Crystal record: BiTeF (P3m1)

BiTeF was modelled from BiSF (P3m1) by replacing S by Te.

The geometry is from r2SCAN+D3(BJ) (our DFT code, 500 eV cutoff) under symmetry constraints. Single-point runs followed with the hybrid DD-r2SCANH+SOC (our DFT code). Values from the hybrid HSE06+D3 (VASP) and rVV10 (VASP) follow a separate relaxation.

Computing times, on virtual CPUs of a shared AMD EPYC server
Method | k-points | One run
r2SCAN+D3(BJ) (our DFT code) | 8×8×7 | 31 s on 1 CPU
r2SCAN+D3(BJ) (VASP) | 8×8×7 | not given
rVV10 (VASP) | 8×8×7 | not given
r2SCAN+rVV10 (VASP) | 8×8×7 | not given
HSE06+D3 (VASP) | 4×4×4 | not given
DD-r2SCANH+SOC (our DFT code) | 5×5×4 | 2.2 min on 2 CPUs
RPA@r2SCAN (VASP) | n/a | not given
One run is the wall time to compute the 3-atom cell from scratch, at fixed geometry with those k-points, plus any analysis of its bands, orbitals and charges, which differs between methods. One run of DD-r2SCANH+SOC (our DFT code) leaves out the run for its permittivity. Semilocal runs correct the energies, forces and stresses of HSE06+D3 (VASP) for a coarse k-mesh, and a single run's time leaves them out. The RPA's time for a cell covers about twenty starts of its program, on the primitive cell and several k-meshes, which count as one run.

HSE06+D3 (VASP): In tests on layered crystals, this functional mostly had a layer's own lattice within 1%, but put the layers 2 to 3% too far apart. DD-r2SCANH is a dielectric-dependent global hybrid on r2SCAN, whose share of exact exchange is 1/ε∞. By the cell's electronic permittivity in r2SCAN, 1/ε∞ is 10.2%. The HSE06+D3 k-mesh is coarse, which can put its gap about 0.05 eV off.

data_BiTeF
_symmetry_space_group_name_H-M 'P3m1'
_symmetry_Int_Tables_number 156
_cell_length_a 4.202
_cell_length_b 4.202
_cell_length_c 4.876
_cell_angle_alpha 90
_cell_angle_beta 90
_cell_angle_gamma 120
loop_
_atom_site_label
_atom_site_fract_x
_atom_site_fract_y
_atom_site_fract_z
F1 0.6667 0.3333 0.8175
Te1 0.3333 0.6667 0.3272
Bi1 0 0 0.9642

Bi has 3 F at 2.53 and 3 Te at 3.00 Å.

Property | Method and value
Band gap (eV) | r2SCAN+D3(BJ) gives 1.37, HSE06+D3 gives 1.73, rVV10 gives 0.96, DD-r2SCANH+SOC gives 0.78
Formation energy (eV/atom) | r2SCAN+D3(BJ) gives −1.228, rVV10 gives −1.197
Volume per atom (Å³) | r2SCAN+D3(BJ) gives 24.85, HSE06+D3 gives 25.73, rVV10 gives 25.83
Bulk modulus (GPa) | rVV10 gives 37
Harmonic-mean hole mass (m_e) | r2SCAN+D3(BJ) gives 0.48, rVV10 gives 0.42
Shear modulus (GPa) | rVV10 gives 15

In r2SCAN+D3(BJ) the gap is indirect; the valence edge is mainly Te p; the conduction edge is mainly Bi p. PBEsol+D3(BJ) in the program GPAW disagrees on the volume per atom, giving 22.41 Å³.

At 0 K, r2SCAN+D3(BJ) finds no imaginary vibration at the zone centre. The RPA's numerical error is about 5 meV per atom in a crystal with a clear gap and 15 in one without, or at times three times that, so it doesn't resolve smaller differences. In RPA@r2SCAN (VASP), at the r2SCAN+D3(BJ) geometry, this crystal's formation energy from the elements is −1.136 eV/atom.